Crystal record: La2RuFeSi2 (P-4m2)

This crystal was built from Ce2RuFeSi2 (P-4m2; itself made from CeFeSi by substitution) by replacing Ce by La.

VASP relaxed the cell in PBEsol, with PBE PAW potentials (Si, Fe, Ru_pv, La), a 500 eV cutoff, Gaussian smearing of 0.1 eV. A copy was also relaxed with the machine-learned potential PET-OMat-S.

Computing times, on virtual CPUs of a shared server
Method | k-points | One run
PBEsol (VASP) | 9×9×6 | 71 s on 4 CPUs
TPSS (VASP) | 9×9×6 | 21 min on 1 CPU
PET-OMat-S | n/a | under 1 s on 1 CPU
One run is the wall time to compute the 6-atom cell from scratch, at fixed geometry with those k-points, plus any analysis of its bands, orbitals and charges, which differs between methods.

The density of states is a broadened average over interpolated bands, and can be 20% or more from the value at the Fermi level itself. The properties listed below are for a state with no moment on Fe.

The crystal is tetragonal (P-4m2). Its primitive cell in POSCAR format:
La2RuFeSi2
1.0
0 -4.1345 0
4.1345 0 0
0 0 7.0193
Si Fe Ru La
2 1 1 2
Direct
0.5 0 0.8351
0 0.5 0.1649
0 0 0
0.5 0.5 0
0.5 0 0.316
0 0.5 0.684

At 0 K, PET-OMat-S finds no imaginary vibration in a supercell of 24 atoms.

Method | Formation energy (eV/atom) | Volume per atom (Å³) | Bulk modulus (GPa) | Density of states at E_F (states/eV per atom)
PBEsol | −0.702 | 20.00 | n/a | 0.82
PET-OMat-S | −0.663 | 21.14 | 60 | n/a

It has no band gap in PBEsol, and the states at the Fermi level are mainly Fe d and La d.